Relaxed structures from a DFT study of interstitial Cl in ZnTe (F-43m)

They can include metastable forms and reference structures, such as a clean host or a free molecule. Learned potentials proposed many of the starting structures, and made any amorphous part.

A periodic cell (ClTe64Zn64, charge +1), relaxed in r2SCAN+rVV10:
129
Lattice="-12.1628 0 12.1628 0 12.1628 12.1628 -12.1628 12.1628 0" pbc="T T T"
Zn -6.076 3.04 3.039
Zn -9.098 6.115 3.044
Zn -3.012 6.061 3.049
Te -7.322 7.62 4.302
Te -10.643 10.65 4.53
Te -4.555 4.56 4.557
Te -13.678 13.681 4.551
Zn -8.676 9.439 5.643
Zn -6.093 0.021 6.089
Zn -9.13 3.072 6.108
Zn -3.023 3.051 6.069
Zn -6.067 6.094 6.074
Zn -12.126 12.211 6.064
Cl -9.438 7.456 6.596
Te -13.744 10.744 7.544
Te -7.63 4.608 7.631
Te -4.543 7.604 7.581
Te -7.551 10.689 7.592
Te -16.745 13.735 7.587
Te -10.629 13.714 7.586
Te -13.679 16.732 7.595
Te -11.297 7.31 8.301
Zn -6.087 3.089 9.123
Zn -3.035 6.09 9.118
Zn -6.08 9.098 9.084
Zn -3.053 12.12 9.122
Zn -21.275 12.156 9.123
Zn -9.1 12.225 9.088
Zn -15.228 12.258 9.116
Zn -12.156 15.231 9.117
Zn -12.246 9.545 9.224
Zn -9.135 5.905 9.377
Te -13.575 7.494 10.542
Te -7.624 7.613 10.639
Te -16.674 10.637 10.598
Te -4.583 10.607 10.64
Te -19.722 13.663 10.624
Te -13.672 13.72 10.647
Te -7.581 13.693 10.64
Te -10.633 16.732 10.642
Te -13.678 19.765 10.639
Te -10.574 10.762 10.719
Te -16.72 16.751 10.651
Te -10.66 4.361 10.779
Zn -21.254 9.121 12.145
Zn -15.099 9.165 12.074
Zn -18.186 12.167 12.135
Zn -6.085 18.23 12.145
Zn -12.118 6.004 12.214
Zn -6.086 6.1 12.168
Zn -9.114 9.12 12.191
Zn -6.08 12.152 12.157
Zn -12.14 12.276 12.215
Zn -21.214 15.078 12.245
Zn -15.185 15.25 12.174
Zn -9.105 15.22 12.15
Zn -3.035 15.171 12.161
Zn -12.156 18.257 12.156
Zn -15.208 21.273 12.159
Zn -12.156 24.275 12.179
Te -16.571 7.562 13.544
Te -19.715 10.648 13.639
Te -13.624 10.643 13.647
Te -13.68 4.522 13.694
Te -10.634 7.588 13.679
Te -7.607 10.657 13.697
Te -22.797 13.618 13.714
Te -16.693 13.693 13.668
Te -4.565 13.669 13.686
Te -10.614 13.758 13.735
Te -19.756 16.719 13.681
Te -7.594 16.73 13.69
Te -13.664 16.755 13.703
Te -16.728 19.771 13.696
Te -10.614 19.765 13.67
Te -13.687 22.77 13.704
Zn -17.999 9.194 14.987
Zn -12.142 9.117 15.202
Zn -6.088 9.134 15.209
Zn -21.243 12.141 15.188
Zn -15.148 12.181 15.162
Zn -9.119 12.186 15.225
Zn -24.299 15.184 15.205
Zn -18.226 15.208 15.188
Zn -21.273 18.238 15.204
Zn -15.203 18.261 15.215
Zn -12.143 21.248 15.188
Zn -15.202 24.319 15.203
Zn -12.123 15.295 15.258
Te -13.662 7.592 16.712
Te -10.633 10.638 16.721
Te -16.655 10.664 16.689
Te -19.743 13.68 16.702
Te -13.638 13.685 16.694
Te -7.608 13.714 16.742
Te -22.795 16.718 16.715
Te -16.719 16.72 16.719
Te -19.762 19.762 16.722
Te -16.736 22.82 16.731
Te -10.64 16.823 16.81
Te -13.677 19.776 16.756
Zn -15.175 9.121 18.223
Zn -18.204 12.176 18.203
Zn -12.155 12.157 18.239
Zn -15.26 15.107 18.18
Zn -21.255 15.211 18.216
Zn -24.309 18.24 18.241
Zn -18.245 18.24 18.231
Zn -21.281 21.281 18.241
Zn -15.233 21.284 18.235
Zn -12.382 18.138 18.318
Te -13.674 10.636 19.76
Te -16.731 13.645 19.763
Te -10.634 13.671 19.764
Te -13.796 16.547 19.792
Te -19.755 16.723 19.756
Te -22.799 19.76 19.76
Te -16.717 19.751 19.76
Te -19.758 22.801 19.761
Zn -15.25 18.172 21.247
Zn -12.181 15.116 21.309
Zn -18.235 15.202 21.26
Zn -21.281 18.243 21.275
Zn -24.32 21.282 21.279
Zn -18.235 21.282 21.271
Te -13.699 13.613 22.831
Te -16.726 16.693 22.815
Te -19.746 19.756 22.791
Te -22.792 22.791 22.802

A periodic cell (ClTe27Zn27, charge +1), relaxed in r2SCAN+rVV10:
55
Lattice="9.1221 0 -9.1221 0 9.1221 -9.1221 9.1221 9.1221 0" pbc="T T T"
Te 16.814 16.792 -16.756
Te 13.822 13.807 -16.68
Cl 10.406 9.524 -15.689
Te 7.741 10.659 -13.782
Te 13.639 10.671 -13.713
Te 10.659 13.723 -13.722
Te 16.687 13.712 -13.697
Te 13.714 16.779 -13.727
Te 10.667 7.291 -13.396
Zn 9.163 9.11 -12.169
Zn 15.098 9.086 -12.225
Zn 6.245 12.138 -12.248
Zn 18.143 12.141 -12.217
Zn 12.116 12.17 -12.175
Zn 15.159 15.232 -12.177
Te 4.711 10.598 -10.756
Te 16.523 10.681 -10.762
Te 7.573 7.623 -10.677
Te 7.652 13.688 -10.67
Te 13.607 13.726 -10.684
Te 10.651 16.782 -10.67
Te 13.693 7.569 -10.582
Te 10.648 10.633 -10.648
Te 10.496 4.418 -10.494
Zn 15.098 12.208 -9.155
Zn 3.565 12.263 -9.218
Zn 9.018 6.159 -9.08
Zn 6.123 9.132 -9.093
Zn 12.154 9.134 -9.107
Zn 9.147 12.178 -9.136
Zn 12.108 15.229 -9.126
Zn 6.225 15.265 -9.127
Te 10.411 2.268 -8.36
Te 7.408 4.677 -7.628
Te 4.526 7.619 -7.628
Te 10.618 7.609 -7.608
Te 13.673 10.649 -7.601
Te 7.622 10.653 -7.607
Te 10.644 13.683 -7.599
Zn 9.038 3.312 -6.162
Zn 6.139 0.051 -6.12
Zn 3.029 3.047 -6.077
Zn 0.015 6.093 -6.081
Zn 12.17 6.15 -6.089
Zn 9.108 9.131 -6.071
Zn 6.112 12.147 -6.083
Zn 5.974 6.147 -6.027
Zn 3.256 8.739 -5.699
Te 7.572 7.607 -4.565
Te 10.616 10.657 -4.56
Te 4.58 4.492 -4.521
Zn 9.139 6.122 -3.06
Zn 12.168 9.155 -3.087
Zn 3.174 5.879 -2.833
Zn 9.009 9.206 -0.234

A periodic cell (ClTe27Zn27, charge +1), relaxed in r2SCAN+rVV10:
55
Lattice="9.1221 0 -9.1221 0 9.1221 -9.1221 9.1221 9.1221 0" pbc="T T T"
Zn 12.154 12.164 -18.188
Zn 15.19 15.179 -18.208
Te 10.632 10.633 -16.698
Te 13.641 13.709 -16.669
Te 16.7 16.713 -16.71
Zn 9.149 6.144 -15.193
Zn 12.167 9.131 -15.189
Zn 15.162 12.173 -15.171
Te 10.636 7.627 -13.662
Te 7.594 10.641 -13.687
Te 13.672 10.636 -13.655
Te 10.62 13.678 -13.664
Te 16.588 13.854 -13.73
Te 13.541 16.898 -13.7
Zn 12.134 6.098 -12.178
Zn 5.953 6.296 -12.221
Zn 8.983 3.525 -12.08
Zn 9.099 9.146 -12.143
Zn 6.086 12.121 -12.135
Zn 12.151 12.18 -12.15
Zn 9.077 15.128 -12.105
Zn 2.915 9.104 -11.961
Te 16.852 10.508 -10.778
Te 13.707 13.731 -10.714
Te 13.662 7.548 -10.621
Te 7.561 7.64 -10.636
Te 4.515 10.646 -10.6
Te 10.639 10.642 -10.64
Te 7.569 13.617 -10.581
Te 10.657 4.661 -10.529
Te 10.615 16.57 -10.543
Zn 6.269 3.168 -9.354
Zn 3.091 6.046 -9.084
Zn 9.086 6.187 -9.059
Zn 6.065 9.146 -9.085
Zn 12.117 9.098 -9.137
Zn 9.134 12.126 -9.085
Zn 0.052 9.048 -9.048
Te 13.933 10.631 -7.936
Te 7.612 4.555 -7.621
Te 4.554 7.594 -7.577
Te 10.623 13.7 -7.612
Te 10.584 7.666 -7.526
Te 7.57 10.656 -7.541
Zn 3.492 3.349 -6.549
Zn 6.066 0.063 -6.11
Zn 9.114 3.054 -6.068
Zn 5.986 5.984 -6.1
Zn 12.118 6.121 -6.041
Zn 8.853 8.976 -6.027
Cl 11.632 10.513 -5.864
Te 4.539 4.503 -4.513
Te 7.459 7.396 -4.517
Te 9.935 10.405 -3.945
Zn 6.005 9.037 -3.071

A periodic cell (ClTe64Zn64, charge +1), relaxed in r2SCAN+rVV10:
129
Lattice="-12.1628 0 12.1628 0 12.1628 12.1628 -12.1628 12.1628 0" pbc="T T T"
Zn -9.133 9.134 0
Zn -12.159 12.159 0.02
Zn -0.008 3.054 3.047
Zn -12.154 9.116 3.042
Zn -9.131 12.169 3.045
Te -4.543 4.539 4.521
Te -7.602 7.593 4.551
Te -10.642 10.637 4.559
Te -13.679 13.675 4.553
Zn -6.17 5.953 6.01
Zn -3.042 3.03 6.069
Zn -12.14 6.09 6.053
Zn -3.302 8.937 6.09
Zn -15.196 9.123 6.076
Zn -9.126 9.112 6.068
Zn -12.16 12.158 6.075
Zn -6.112 12.158 6.064
Te -7.633 4.489 7.598
Te -4.698 7.394 7.62
Te -10.637 7.595 7.594
Te -13.679 10.637 7.594
Te -7.595 10.622 7.589
Te -16.718 13.666 7.588
Te -10.639 13.679 7.591
Te -13.678 16.708 7.587
Te -2.209 10.345 8.236
Zn -12.151 3.082 9.08
Zn -15.201 6.105 9.114
Zn -9.126 6.06 9.095
Zn -6.126 9.044 9.077
Zn -18.239 9.13 9.111
Zn -12.163 9.119 9.108
Zn -15.2 12.154 9.113
Zn -9.12 12.154 9.096
Zn -18.255 15.15 9.116
Zn -12.159 15.198 9.114
Zn -15.221 18.154 9.136
Zn -12.236 21.18 9.332
Te -4.459 10.538 10.535
Te -10.632 4.552 10.633
Te -13.677 7.607 10.637
Te -7.611 7.561 10.637
Te -16.723 10.641 10.636
Te -10.631 10.632 10.621
Te -19.782 13.646 10.645
Te -13.678 13.672 10.63
Te -7.566 13.682 10.581
Te -10.612 16.729 10.594
Te -16.745 16.654 10.657
Te -13.707 19.587 10.751
Zn -18.258 6.125 12.146
Zn -12.155 6.081 12.139
Zn -9.133 9.097 12.13
Zn -12.142 12.163 12.135
Zn -5.994 12.197 12.052
Zn -9.08 15.223 12.101
Zn -15.204 3.126 12.185
Zn -15.203 9.127 12.153
Zn -18.246 12.146 12.168
Zn -21.287 15.19 12.157
Zn -15.203 15.156 12.171
Zn -18.246 18.21 12.151
Zn -12.097 18.151 12.217
Zn -15.164 21.21 12.203
Te -7.466 10.602 13.529
Te -10.608 13.708 13.612
Te -4.519 13.669 13.635
Te -13.672 4.603 13.701
Te -16.728 7.62 13.68
Te -10.639 7.593 13.671
Te -19.777 10.644 13.69
Te -13.666 10.643 13.663
Te -22.814 13.689 13.69
Te -16.726 13.65 13.701
Te -19.771 16.707 13.682
Te -13.686 16.687 13.684
Te -7.587 16.729 13.654
Te -16.732 19.729 13.679
Te -10.637 19.761 13.68
Te -13.676 22.788 13.674
Zn -8.906 12.242 14.959
Zn -6.051 15.203 15.144
Zn -15.202 6.123 15.211
Zn -9.122 6.08 15.196
Zn -18.249 9.132 15.204
Zn -12.159 9.131 15.18
Zn -15.175 12.136 15.196
Zn -18.243 15.196 15.2
Zn -12.127 15.218 15.158
Zn -15.184 18.238 15.196
Zn -9.109 18.244 15.185
Zn -18.225 21.268 15.198
Zn -15.189 24.317 15.194
Te -10.389 10.661 16.436
Te -13.711 7.649 16.75
Te -16.721 10.649 16.742
Te -19.779 13.696 16.725
Te -13.68 13.727 16.666
Te -7.557 13.69 16.676
Te -16.725 16.733 16.705
Te -10.625 16.718 16.704
Te -22.823 16.75 16.728
Te -19.77 19.771 16.711
Te -13.679 19.762 16.716
Te -16.712 22.794 16.704
Zn -11.73 12.483 17.791
Zn -12.187 6.113 18.249
Zn -9.126 9.162 18.208
Zn -6.064 12.161 18.213
Zn -21.304 15.227 18.241
Zn -9.113 15.18 18.204
Zn -15.173 15.259 18.219
Zn -18.237 18.265 18.223
Cl -12.667 10.495 18.552
Te -16.803 13.797 19.693
Te -19.815 16.799 19.736
Te -13.672 16.75 19.748
Te -19.752 22.804 19.737
Te -10.613 13.685 19.763
Te -16.721 19.771 19.753
Te -22.886 19.866 19.757
Zn -21.34 18.337 21.239
Zn -18.297 15.316 21.259
Zn -21.272 24.288 21.267
Zn -15.313 12.574 21.367
Te -16.73 16.759 22.795
Te -19.785 19.794 22.786
Te -22.836 22.811 22.799
Te -13.631 13.78 22.861

A periodic cell (ClTe27Zn27, charge +1), relaxed in HSE06:
55
Lattice="9.1221 0 -9.1221 0 9.1221 -9.1221 9.1221 9.1221 0" pbc="T T T"
Te 16.903 16.567 -16.903
Te 13.691 13.623 -16.716
Te 10.71 10.732 -16.633
Zn 12.18 15.19 -15.224
Te 13.985 16.698 -13.992
Te 10.653 7.551 -13.692
Te 7.671 10.619 -13.736
Te 13.662 10.637 -13.659
Te 16.717 13.625 -13.687
Te 10.642 13.747 -13.617
Zn 9.147 9.093 -12.181
Zn 6.063 12.064 -12.226
Zn 15.226 15.199 -12.183
Zn 12.147 12.17 -12.141
Cl 11.799 16.529 -11.819
Te 7.621 7.571 -10.67
Te 13.697 7.552 -10.652
Te 10.657 10.595 -10.653
Te 16.635 10.739 -10.713
Te 10.654 4.552 -10.65
Te 4.588 10.601 -10.627
Te 7.515 13.478 -10.617
Te 13.611 13.762 -10.646
Te 10.016 16.449 -10.026
Zn 6.03 3.152 -9.16
Zn 6.042 15.099 -9.17
Zn 9.047 0.44 -9.05
Zn 9.129 6.076 -9.127
Zn 6.092 9.044 -9.137
Zn 12.189 9.093 -9.141
Zn 9.107 12.037 -9.102
Zn 2.987 5.957 -8.906
Te 13.741 10.622 -7.673
Te 7.607 4.564 -7.609
Te 4.536 7.579 -7.588
Te 10.672 7.57 -7.622
Te 7.58 10.539 -7.577
Te 10.62 13.483 -7.518
Zn 6.333 0.064 -6.33
Zn 6.084 6.067 -6.082
Zn 9.143 9.042 -6.087
Zn 6.086 12.101 -6.08
Zn 12.231 12.067 -6.066
Zn 9.154 3.142 -6.033
Zn 3.051 9.095 -6.047
Zn 9.175 15.098 -6.037
Te 4.577 4.512 -4.576
Te 10.632 10.604 -4.591
Te 7.589 7.576 -4.536
Zn 3.491 0.289 -3.488
Zn 0.046 3.055 -3.053
Zn 3.064 6.046 -3.058
Zn 8.906 5.942 -2.994
Zn 6.056 9.096 -3.046
Zn 3.054 3.052 -0.037

A periodic cell (ClTe27Zn27, net moment 1 μB), relaxed in HSE06:
55
Lattice="9.1221 0 -9.1221 0 9.1221 -9.1221 9.1221 9.1221 0" pbc="T T T"
Te 16.751 16.707 -16.754
Te 10.682 10.678 -16.69
Te 13.691 13.63 -16.725
Zn 12.217 15.225 -15.21
Te 14.013 16.74 -14.014
Te 10.643 7.567 -13.701
Te 13.675 10.618 -13.674
Te 7.668 10.683 -13.696
Te 16.73 13.631 -13.691
Te 10.666 13.724 -13.669
Zn 9.149 9.118 -12.183
Zn 6.031 12.081 -12.177
Zn 12.165 12.175 -12.162
Zn 15.219 15.23 -12.22
Zn 8.991 15.064 -12.121
Cl 11.848 16.46 -11.89
Te 10.659 4.556 -10.654
Te 7.624 7.583 -10.675
Te 10.653 10.628 -10.651
Te 16.693 10.684 -10.686
Te 13.668 13.735 -10.675
Te 13.702 7.569 -10.643
Te 4.562 10.583 -10.627
Te 7.492 13.51 -10.617
Te 9.938 16.18 -9.93
Zn 6.071 3.122 -9.184
Zn 9.092 0.211 -9.094
Zn 9.136 6.085 -9.131
Zn 6.084 9.05 -9.132
Zn 12.188 9.118 -9.144
Zn 9.098 12.091 -9.096
Zn 6.082 15.158 -9.118
Zn 12.131 15.072 -8.991
Te 13.699 10.687 -7.672
Te 7.616 4.562 -7.617
Te 4.541 7.551 -7.6
Te 10.677 7.582 -7.621
Te 7.587 10.547 -7.583
Te 10.62 13.515 -7.499
Zn 6.27 0.184 -6.271
Zn 9.176 3.115 -6.07
Zn 6.087 6.061 -6.079
Zn 9.137 9.049 -6.078
Zn 3.05 9.096 -6.078
Zn 6.089 12.114 -6.084
Zn 9.121 15.159 -6.083
Zn 12.179 12.084 -6.036
Te 4.565 4.519 -4.566
Te 10.632 10.587 -4.564
Te 7.605 7.551 -4.535
Zn 3.465 0.206 -3.462
Zn 3.062 6.074 -3.058
Zn 0.037 3.046 -3.048
Zn 6.084 9.097 -3.047
Zn 3.049 3.042 -0.027

A periodic cell (ClTe27Zn27, charge -1), relaxed in HSE06:
55
Lattice="9.1221 0 -9.1221 0 9.1221 -9.1221 9.1221 9.1221 0" pbc="T T T"
Te 13.679 13.698 -16.858
Te 10.637 10.647 -16.711
Te 16.717 16.726 -16.714
Zn 12.15 9.109 -15.19
Zn 15.164 12.228 -15.161
Zn 12.214 15.181 -15.119
Te 10.629 7.617 -13.664
Te 13.672 10.532 -13.667
Te 7.601 10.65 -13.662
Te 10.478 13.695 -13.659
Cl 13.67 13.723 -13.663
Te 16.86 13.693 -13.679
Te 13.671 16.917 -13.673
Zn 12.184 12.234 -12.173
Zn 15.113 15.171 -12.214
Zn 12.149 6.102 -12.144
Zn 9.101 9.125 -12.117
Zn 15.195 9.108 -12.145
Te 7.558 7.577 -10.658
Te 10.627 4.577 -10.624
Te 13.665 7.617 -10.625
Te 10.633 10.645 -10.636
Te 16.715 10.647 -10.637
Te 4.558 10.65 -10.62
Te 7.597 13.679 -10.62
Te 10.633 16.724 -10.634
Te 13.664 13.688 -10.468
Zn 9.117 0.011 -9.112
Zn 6.086 3.038 -9.073
Zn 12.146 3.05 -9.141
Zn 3.014 6.104 -9.059
Zn 9.107 6.13 -9.109
Zn 6.097 9.125 -9.117
Zn 12.12 9.129 -9.101
Zn 9.11 12.139 -9.108
Te 7.595 4.574 -7.592
Te 4.554 7.615 -7.589
Te 10.65 7.584 -7.565
Te 7.582 10.645 -7.584
Te 13.663 10.646 -7.599
Te 10.621 13.677 -7.597
Zn 6.094 0.067 -6.089
Zn 9.084 3.044 -6.077
Zn 3.03 3.054 -6.071
Zn 0.037 6.103 -6.08
Zn 6.073 6.096 -6.069
Zn 9.116 9.128 -6.096
Te 7.59 7.616 -4.553
Te 10.621 10.649 -4.56
Te 4.547 4.569 -4.547
Zn 3.012 0.07 -3.012
Zn 0.027 3.049 -3.021
Zn 6.073 3.055 -3.026
Zn 9.06 6.105 -3.012
Zn 6.084 6.106 -0.031

A periodic cell (ClTe27Zn27, net moment 1 μB), relaxed in HSE06:
55
Lattice="9.1221 0 -9.1221 0 9.1221 -9.1221 9.1221 9.1221 0" pbc="T T T"
Zn 12.158 12.175 -18.22
Te 10.614 10.657 -16.717
Te 13.71 13.654 -16.747
Te 16.631 16.789 -16.735
Zn 9.131 6.269 -15.278
Zn 12.141 9.148 -15.196
Zn 9.16 12.209 -15.159
Zn 12.241 15.2 -15.158
Te 17.204 13.313 -14.144
Te 10.64 7.627 -13.669
Te 13.681 10.598 -13.706
Te 7.6 10.689 -13.667
Te 13.537 16.949 -13.671
Te 10.679 13.707 -13.64
Cl 14.552 13.78 -13.354
Zn 12.147 6.085 -12.157
Zn 9.088 9.135 -12.171
Zn 9.143 3.014 -12.098
Zn 12.231 12.193 -12.136
Zn 9.129 15.215 -12.144
Zn 5.583 6.359 -11.845
Te 7.599 7.499 -10.714
Te 10.644 10.62 -10.669
Te 16.625 10.712 -10.65
Te 10.641 4.551 -10.63
Te 13.666 7.606 -10.647
Te 4.554 10.648 -10.613
Te 7.595 13.689 -10.636
Te 10.557 16.786 -10.592
Te 13.458 13.715 -10.342
Zn 6.074 9.025 -9.21
Zn 9.108 12.131 -9.161
Zn 9.023 0.096 -9.115
Zn 9.115 6.06 -9.099
Zn 15.18 6.081 -9.138
Zn 12.134 9.116 -9.116
Zn 6.046 3.102 -9.049
Zn 2.861 6.195 -8.956
Te 7.635 10.482 -7.737
Te 10.662 7.55 -7.594
Te 4.544 7.626 -7.579
Te 13.636 10.656 -7.596
Te 10.54 13.666 -7.567
Te 7.602 4.571 -7.549
Zn 6.109 11.982 -6.258
Zn 6.06 6.102 -6.059
Zn 9.131 9.079 -6.1
Zn 12.124 12.178 -6.069
Zn 6.052 0.097 -6.046
Te 4.535 4.559 -4.561
Te 10.589 10.64 -4.574
Te 7.606 7.593 -4.548
Zn 6.064 9.113 -3.054
Zn 2.926 0.115 -2.966
Zn 6.056 3.064 -3.021

A periodic cell (ClTe27Zn27, charge +1), relaxed in DD-RSH-CAM:
55
Lattice="9.1221 0 -9.1221 0 9.1221 -9.1221 9.1221 9.1221 0" pbc="T T T"
Te 16.922 16.564 -16.921
Te 13.689 13.624 -16.71
Te 10.72 10.737 -16.623
Zn 12.177 15.189 -15.22
Te 13.994 16.693 -14.002
Te 10.652 7.552 -13.692
Te 7.672 10.619 -13.736
Te 13.661 10.639 -13.658
Te 16.712 13.626 -13.685
Te 10.644 13.752 -13.611
Zn 9.146 9.094 -12.181
Zn 6.058 12.056 -12.224
Zn 15.221 15.198 -12.181
Zn 12.147 12.169 -12.141
Cl 11.797 16.517 -11.817
Te 7.623 7.571 -10.672
Te 13.697 7.553 -10.651
Te 10.659 10.595 -10.654
Te 16.625 10.745 -10.723
Te 10.653 4.556 -10.649
Te 4.58 10.593 -10.617
Te 7.513 13.474 -10.615
Te 13.605 13.767 -10.648
Te 10.019 16.466 -10.029
Zn 6.026 3.156 -9.163
Zn 6.04 15.097 -9.17
Zn 9.127 6.076 -9.126
Zn 6.094 9.041 -9.137
Zn 12.188 9.093 -9.141
Zn 9.106 12.032 -9.102
Zn 9.047 0.461 -9.049
Zn 2.983 5.961 -8.911
Te 13.742 10.622 -7.674
Te 7.606 4.562 -7.609
Te 4.536 7.581 -7.591
Te 10.674 7.569 -7.623
Te 7.579 10.537 -7.575
Te 10.618 13.479 -7.516
Zn 6.348 0.062 -6.345
Zn 6.085 6.07 -6.083
Zn 9.143 9.038 -6.089
Zn 6.086 12.099 -6.08
Zn 12.229 12.059 -6.061
Zn 9.156 3.146 -6.03
Zn 3.054 9.093 -6.044
Zn 9.174 15.097 -6.035
Te 4.578 4.514 -4.577
Te 10.622 10.597 -4.582
Te 7.593 7.578 -4.536
Zn 3.49 0.278 -3.487
Zn 0.045 3.058 -3.052
Zn 3.064 6.047 -3.058
Zn 6.053 9.093 -3.05
Zn 8.911 5.946 -2.989
Zn 3.053 3.054 -0.036

A periodic cell (ClTe27Zn27, net moment 1 μB), relaxed in DD-RSH-CAM:
55
Lattice="9.1221 0 -9.1221 0 9.1221 -9.1221 9.1221 9.1221 0" pbc="T T T"
Te 16.756 16.715 -16.76
Te 10.688 10.684 -16.683
Te 13.691 13.634 -16.723
Zn 12.218 15.227 -15.203
Te 14.029 16.742 -14.03
Te 10.642 7.566 -13.703
Te 13.675 10.618 -13.673
Te 7.672 10.69 -13.687
Te 16.728 13.634 -13.691
Te 10.669 13.726 -13.669
Zn 9.151 9.115 -12.183
Zn 6.019 12.071 -12.172
Zn 12.165 12.172 -12.163
Zn 15.212 15.233 -12.222
Zn 8.998 15.064 -12.12
Cl 11.853 16.432 -11.894
Te 10.66 4.56 -10.654
Te 7.624 7.583 -10.677
Te 10.653 10.629 -10.65
Te 16.686 10.69 -10.692
Te 13.668 13.737 -10.679
Te 13.704 7.568 -10.642
Te 4.548 10.572 -10.618
Te 7.489 13.507 -10.618
Te 9.936 16.187 -9.928
Zn 6.069 3.125 -9.185
Zn 9.094 0.228 -9.096
Zn 9.136 6.086 -9.131
Zn 6.085 9.046 -9.131
Zn 12.187 9.115 -9.145
Zn 9.098 12.093 -9.096
Zn 6.086 15.159 -9.116
Zn 12.131 15.072 -8.998
Te 13.691 10.694 -7.676
Te 7.616 4.563 -7.618
Te 4.541 7.551 -7.601
Te 10.68 7.582 -7.62
Te 7.586 10.547 -7.583
Te 10.622 13.513 -7.496
Zn 6.28 0.207 -6.281
Zn 9.176 3.117 -6.07
Zn 6.087 6.061 -6.079
Zn 9.136 9.045 -6.08
Zn 3.052 9.093 -6.077
Zn 6.09 12.113 -6.085
Zn 9.119 15.16 -6.089
Zn 12.175 12.075 -6.024
Te 4.564 4.519 -4.565
Te 10.623 10.576 -4.551
Te 7.607 7.55 -4.535
Zn 3.464 0.184 -3.461
Zn 3.062 6.075 -3.059
Zn 0.037 3.049 -3.048
Zn 6.083 9.094 -3.049
Zn 3.049 3.045 -0.026

A periodic cell (ClTe27Zn27, charge -1), relaxed in DD-RSH-CAM:
55
Lattice="9.1221 0 -9.1221 0 9.1221 -9.1221 9.1221 9.1221 0" pbc="T T T"
Te 13.681 13.696 -16.873
Te 10.633 10.652 -16.71
Te 16.716 16.733 -16.712
Zn 12.142 9.104 -15.198
Zn 15.156 12.232 -15.152
Zn 12.22 15.173 -15.117
Te 10.627 7.62 -13.657
Te 13.671 10.508 -13.668
Te 7.602 10.648 -13.657
Te 10.464 13.695 -13.659
Cl 13.67 13.72 -13.663
Te 16.879 13.693 -13.681
Te 13.671 16.929 -13.672
Zn 12.191 12.235 -12.182
Zn 15.113 15.162 -12.22
Zn 12.149 6.099 -12.145
Zn 9.101 9.125 -12.114
Zn 15.203 9.103 -12.138
Te 7.556 7.571 -10.663
Te 10.624 4.583 -10.622
Te 13.659 7.62 -10.625
Te 4.564 10.649 -10.618
Te 16.715 10.65 -10.63
Te 10.643 10.653 -10.645
Te 7.596 13.672 -10.619
Te 10.633 16.73 -10.632
Te 13.661 13.69 -10.454
Zn 9.116 0.013 -9.11
Zn 6.09 3.037 -9.069
Zn 12.139 3.044 -9.145
Zn 3.008 6.112 -9.055
Zn 9.107 6.133 -9.109
Zn 6.104 9.125 -9.117
Zn 12.115 9.128 -9.101
Zn 9.11 12.132 -9.108
Te 7.598 4.579 -7.593
Te 4.562 7.618 -7.59
Te 10.655 7.576 -7.562
Te 13.659 10.645 -7.601
Te 7.573 10.654 -7.575
Te 10.62 13.67 -7.597
Zn 6.097 0.07 -6.092
Zn 9.077 3.04 -6.082
Zn 3.031 3.052 -6.07
Zn 0.04 6.112 -6.086
Zn 6.073 6.095 -6.071
Zn 9.115 9.128 -6.102
Te 7.591 7.618 -4.561
Te 10.618 10.648 -4.565
Te 4.548 4.569 -4.547
Zn 3.007 0.074 -3.006
Zn 0.029 3.043 -3.014
Zn 6.072 3.053 -3.027
Zn 9.058 6.112 -3.006
Zn 6.09 6.114 -0.034

A periodic cell (ClTe27Zn27, net moment 1 μB), relaxed in DD-RSH-CAM:
55
Lattice="9.1221 0 -9.1221 0 9.1221 -9.1221 9.1221 9.1221 0" pbc="T T T"
Zn 12.156 12.174 -18.219
Te 10.611 10.656 -16.719
Te 13.712 13.653 -16.748
Te 16.622 16.793 -16.74
Zn 9.127 6.282 -15.278
Zn 12.137 9.147 -15.198
Zn 9.163 12.21 -15.157
Zn 12.25 15.195 -15.154
Te 17.196 13.326 -14.138
Te 10.641 7.629 -13.661
Te 13.682 10.593 -13.708
Te 7.604 10.694 -13.665
Te 13.539 16.957 -13.675
Te 10.684 13.706 -13.637
Cl 14.542 13.768 -13.362
Zn 12.149 6.085 -12.156
Zn 9.088 9.138 -12.169
Zn 9.139 3.018 -12.091
Zn 12.242 12.193 -12.138
Zn 9.13 15.212 -12.146
Zn 5.581 6.348 -11.854
Te 7.61 7.483 -10.73
Te 10.65 10.626 -10.676
Te 16.616 10.713 -10.652
Te 10.642 4.556 -10.628
Te 13.664 7.607 -10.645
Te 4.559 10.65 -10.608
Te 7.597 13.689 -10.638
Te 10.552 16.788 -10.592
Te 13.452 13.713 -10.33
Zn 6.081 9.014 -9.222
Zn 9.108 12.129 -9.163
Zn 9.017 0.099 -9.117
Zn 9.117 6.06 -9.095
Zn 15.18 6.079 -9.141
Zn 12.13 9.115 -9.117
Zn 6.049 3.103 -9.047
Zn 2.853 6.203 -8.947
Te 7.636 10.477 -7.742
Te 10.67 7.544 -7.589
Te 4.551 7.632 -7.577
Te 13.634 10.654 -7.6
Te 10.531 13.662 -7.56
Te 7.605 4.572 -7.545
Zn 6.108 11.981 -6.255
Zn 6.06 6.102 -6.058
Zn 9.133 9.075 -6.102
Zn 12.125 12.177 -6.069
Zn 6.055 0.102 -6.047
Te 4.535 4.559 -4.561
Te 10.584 10.644 -4.576
Te 7.607 7.593 -4.548
Zn 6.064 9.109 -3.054
Zn 2.924 0.119 -2.961
Zn 6.056 3.064 -3.021
